Relaxed structures: TaP

In TaP, every P atom was replaced by Si or Ge. Each began in the structure of TaP, and the atoms and the lattice relaxed within its symmetry.

TaP (I41md), relaxed in TM (VASP):
{"group": "I4_1md", "cell": {"a": 3.316, "c": 11.278}, "sites": [["P", "4a", 0, 0, 0.3327], ["Ta", "4a", 0, 0, 0.75]]}

TaSi (I41md), relaxed in LDA (GPAW):
{"group": "I4_1md", "cell": {"a": 3.363, "c": 11.56}, "sites": [["Si", "4a", 0, 0, 0.3338], ["Ta", "4a", 0, 0, 0.7489]]}

TaSi (I41md), relaxed in SCAN (GPAW):
{"group": "I4_1md", "cell": {"a": 3.383, "c": 11.665}, "sites": [["Si", "4a", 0, 0, 0.3342], ["Ta", "4a", 0, 0, 0.7485]]}

TaSi (I41md), relaxed in HISS (our DFT code):
{"group": "I4_1md", "cell": {"a": 3.387, "c": 11.643}, "sites": [["Si", "4a", 0, 0, 0.3339], ["Ta", "4a", 0, 0, 0.7488]]}

TaGe (I41md), relaxed in LDA (GPAW):
{"group": "I4_1md", "cell": {"a": 3.414, "c": 11.753}, "sites": [["Ge", "4a", 0, 0, 0.3341], ["Ta", "4a", 0, 0, 0.7486]]}

TaGe (I41md), relaxed in SCAN (GPAW):
{"group": "I4_1md", "cell": {"a": 3.429, "c": 11.836}, "sites": [["Ge", "4a", 0, 0, 0.3342], ["Ta", "4a", 0, 0, 0.7485]]}

TaGe (I41md), relaxed in HISS (our DFT code):
{"group": "I4_1md", "cell": {"a": 3.444, "c": 11.836}, "sites": [["Ge", "4a", 0, 0, 0.3342], ["Ta", "4a", 0, 0, 0.7485]]}

TaGe (I41md), held on the lattice of TaP, relaxed in r2SCAN (our DFT code):
{"group": "I4_1md", "cell": {"a": 3.322, "c": 11.413}, "sites": [["Ge", "4a", 0, 0, 0.3337], ["Ta", "4a", 0, 0, 0.749]]}

TaGe (I41md), held on the lattice of TaP, relaxed in PBEsol (our DFT code):
{"group": "I4_1md", "cell": {"a": 3.308, "c": 11.293}, "sites": [["Ge", "4a", 0, 0, 0.3333], ["Ta", "4a", 0, 0, 0.7494]]}

TaGe (I41md), held on the lattice of TaP, relaxed in LDA (GPAW):
{"group": "I4_1md", "cell": {"a": 3.289, "c": 11.228}, "sites": [["Ge", "4a", 0, 0, 0.3334], ["Ta", "4a", 0, 0, 0.7493]]}

TaGe (I41md), held on the lattice of TaP, relaxed in TM (VASP):
{"group": "I4_1md", "cell": {"a": 3.313, "c": 11.303}, "sites": [["Ge", "4a", 0, 0, 0.3328], ["Ta", "4a", 0, 0, 0.7499]]}

TaGe (I41md), held on the lattice of TaP, relaxed in SCAN (GPAW):
{"group": "I4_1md", "cell": {"a": 3.309, "c": 11.35}, "sites": [["Ge", "4a", 0, 0, 0.3336], ["Ta", "4a", 0, 0, 0.7491]]}

TaGe (I41md), held on the lattice of TaP, relaxed in HSE06 (our DFT code):
{"group": "I4_1md", "cell": {"a": 3.312, "c": 11.379}, "sites": [["Ge", "4a", 0, 0, 0.3337], ["Ta", "4a", 0, 0, 0.749]]}

TaGe (I41md), held on the lattice of TaP, relaxed in HISS (our DFT code):
{"group": "I4_1md", "cell": {"a": 3.3, "c": 11.361}, "sites": [["Ge", "4a", 0, 0, 0.3338], ["Ta", "4a", 0, 0, 0.7489]]}
